Relaxed structures: Ca2IrZn6

In Ca2IrZn6, every Ir atom was replaced by Cu, Ru or Au. Each began in the structure of Ca2IrZn6, and the atoms and the lattice relaxed within its symmetry.

Ca2IrZn6 (P-3m1), relaxed in LDA (VASP):
{"group": "P-3m1", "cell": {"a": 5.421, "c": 5.907}, "sites": [["Ca", "2d", "1/3", "2/3", 0.1277], ["Ir", "1a", 0, 0, 0], ["Zn", "6i", 0.1738, 0.3476, 0.6667]]}

Ca2IrZn6 (P-3m1), relaxed in SOGGA (VASP):
{"group": "P-3m1", "cell": {"a": 5.476, "c": 5.978}, "sites": [["Ca", "2d", "1/3", "2/3", 0.127], ["Ir", "1a", 0, 0, 0], ["Zn", "6i", 0.1727, 0.3454, 0.6675]]}

Ca2IrZn6 (P-3m1), relaxed in r2SCAN+rVV10+SOC (our DFT code):
{"group": "P-3m1", "cell": {"a": 5.507, "c": 5.98}, "sites": [["Ca", "2d", "1/3", "2/3", 0.1286], ["Ir", "1a", 0, 0, 0], ["Zn", "6i", 0.1729, 0.3458, 0.6676]]}

Ca2IrZn6 (P-3m1), relaxed in optB88-vdW (SIESTA):
{"group": "P-3m1", "cell": {"a": 5.569, "c": 6.014}, "sites": [["Ca", "2d", "1/3", "2/3", 0.1315], ["Ir", "1a", 0, 0, 0], ["Zn", "6i", 0.1738, 0.3476, 0.6668]]}

Ca2CuZn6 (P-3m1), relaxed in PBEsol (our DFT code):
{"group": "P-3m1", "cell": {"a": 5.535, "c": 5.918}, "sites": [["Ca", "2d", "1/3", "2/3", 0.1343], ["Cu", "1a", 0, 0, 0], ["Zn", "6i", 0.1718, 0.3436, 0.6671]]}

Ca2CuZn6 (P-3m1), relaxed in SOGGA (VASP):
{"group": "P-3m1", "cell": {"a": 5.519, "c": 5.919}, "sites": [["Ca", "2d", "1/3", "2/3", 0.134], ["Cu", "1a", 0, 0, 0], ["Zn", "6i", 0.1717, 0.3433, 0.6667]]}

Ca2CuZn6 (P-3m1), relaxed in r2SCAN+rVV10+SOC (our DFT code):
{"group": "P-3m1", "cell": {"a": 5.545, "c": 5.937}, "sites": [["Ca", "2d", "1/3", "2/3", 0.1344], ["Cu", "1a", 0, 0, 0], ["Zn", "6i", 0.1716, 0.3431, 0.6663]]}

Ca2CuZn6 (P-3m1), relaxed in HSE06 (our DFT code):
{"group": "P-3m1", "cell": {"a": 5.688, "c": 6.062}, "sites": [["Ca", "2d", "1/3", "2/3", 0.1351], ["Cu", "1a", 0, 0, 0], ["Zn", "6i", 0.1713, 0.3425, 0.6675]]}

Ca2CuZn6 (P-3m1), relaxed in optB88-vdW (SIESTA):
{"group": "P-3m1", "cell": {"a": 5.622, "c": 5.926}, "sites": [["Ca", "2d", "1/3", "2/3", 0.1387], ["Cu", "1a", 0, 0, 0], ["Zn", "6i", 0.1722, 0.3444, 0.6669]]}

Ca2RuZn6 (P-3m1), relaxed in LDA (VASP):
{"group": "P-3m1", "cell": {"a": 5.528, "c": 5.723}, "sites": [["Ca", "2d", "1/3", "2/3", 0.1372], ["Ru", "1a", 0, 0, 0], ["Zn", "6i", 0.1745, 0.349, 0.6697]]}

Ca2RuZn6 (P-3m1), relaxed in SOGGA (VASP):
{"group": "P-3m1", "cell": {"a": 5.591, "c": 5.791}, "sites": [["Ca", "2d", "1/3", "2/3", 0.1373], ["Ru", "1a", 0, 0, 0], ["Zn", "6i", 0.1736, 0.3473, 0.6703]]}

Ca2RuZn6 (P-3m1), relaxed in r2SCAN+rVV10+SOC (our DFT code):
{"group": "P-3m1", "cell": {"a": 5.629, "c": 5.791}, "sites": [["Ca", "2d", "1/3", "2/3", 0.1391], ["Ru", "1a", 0, 0, 0], ["Zn", "6i", 0.1738, 0.3475, 0.6705]]}

Ca2RuZn6 (P-3m1), relaxed in HSE06 (our DFT code):
{"group": "P-3m1", "cell": {"a": 5.755, "c": 5.865}, "sites": [["Ca", "2d", "1/3", "2/3", 0.1413], ["Ru", "1a", 0, 0, 0], ["Zn", "6i", 0.1719, 0.3438, 0.6769]]}

Ca2RuZn6 (P-3m1), relaxed in optB88-vdW (SIESTA):
{"group": "P-3m1", "cell": {"a": 5.667, "c": 5.862}, "sites": [["Ca", "2d", "1/3", "2/3", 0.1393], ["Ru", "1a", 0, 0, 0], ["Zn", "6i", 0.1737, 0.3475, 0.6713]]}

Ca2AuZn6 (P-3m1), relaxed in PBEsol (our DFT code):
{"group": "P-3m1", "cell": {"a": 5.564, "c": 6.036}, "sites": [["Au", "1a", 0, 0, 0], ["Ca", "2d", "1/3", "2/3", 0.1337], ["Zn", "6i", 0.1761, 0.3522, 0.6585]]}

Ca2AuZn6 (P-3m1), relaxed in SOGGA (VASP):
{"group": "P-3m1", "cell": {"a": 5.544, "c": 6.034}, "sites": [["Au", "1a", 0, 0, 0], ["Ca", "2d", "1/3", "2/3", 0.1333], ["Zn", "6i", 0.1757, 0.3515, 0.6586]]}

Ca2AuZn6 (P-3m1), relaxed in r2SCAN+rVV10+SOC (our DFT code):
{"group": "P-3m1", "cell": {"a": 5.567, "c": 6.043}, "sites": [["Au", "1a", 0, 0, 0], ["Ca", "2d", "1/3", "2/3", 0.1337], ["Zn", "6i", 0.176, 0.3519, 0.6583]]}

Ca2AuZn6 (P-3m1), relaxed in HSE06 (our DFT code):
{"group": "P-3m1", "cell": {"a": 5.694, "c": 6.164}, "sites": [["Au", "1a", 0, 0, 0], ["Ca", "2d", "1/3", "2/3", 0.133], ["Zn", "6i", 0.1751, 0.3501, 0.6602]]}

Ca2AuZn6 (P-3m1), relaxed in optB88-vdW (SIESTA):
{"group": "P-3m1", "cell": {"a": 5.623, "c": 6.106}, "sites": [["Au", "1a", 0, 0, 0], ["Ca", "2d", "1/3", "2/3", 0.1337], ["Zn", "6i", 0.1763, 0.3526, 0.6572]]}
